Monoclinic Sn4S5Te3 from first principles

Sn4S5Te3 was derived from Sn4S5Se3 (Pm; itself made from SnS2 by substitution) by replacing Se by Te.

How was it computed?
PBE+D3(BJ): plane-wave DFT (VASP), gave the structure
r2SCAN+rVV10: meta-GGA DFT (VASP), at the PBE+D3(BJ) geometry

Computing times, on virtual CPUs of a shared server
Method | k-points | One run
PBE+D3(BJ) (VASP) | 5×8×3 | 3.1 min on 4 CPUs
r2SCAN+rVV10 (VASP) | 5×8×3 | 4.2 min on 6 CPUs
One run is the wall time to compute the 12-atom cell from scratch, at fixed geometry with those k-points, plus any analysis of its bands, orbitals and charges, which differs between methods.

The density of states is a broadened average over interpolated bands, and can be 20% or more from the value at the Fermi level itself. The formation energy's elemental references include the S8 molecule.

What does the calculation predict?
Property | Method and value
Formation energy (eV/atom) | PBE+D3(BJ) gives −0.326
Volume per atom (Å³) | PBE+D3(BJ) gives 25.68
Density of states within 0.4 eV of E_F (states/eV per atom) | PBE+D3(BJ) gives 0.31, r2SCAN+rVV10 gives 0.25

It has no band gap in PBE+D3(BJ), and the states at the Fermi level are mainly Te p, Sn s and S p.

Where are the atoms?
The crystal is monoclinic (Pm). Its primitive cell in extended XYZ format, in Å:
12
Lattice="6.5931 0 -0.0126 0 3.7906 0 -0.0235 0 12.3281" pbc="T T T"
S 5.468 1.895 9.147
S 6.555 0 6.256
S 2.179 0 9.163
S 4.349 0 3.087
S 3.278 1.895 6.262
Te 1.151 1.895 3.469
Te 6.515 0 12.018
Te 3.355 1.895 11.974
Sn 1.076 1.895 7.714
Sn 5.468 1.895 1.701
Sn 4.369 0 7.699
Sn 2.238 0 1.555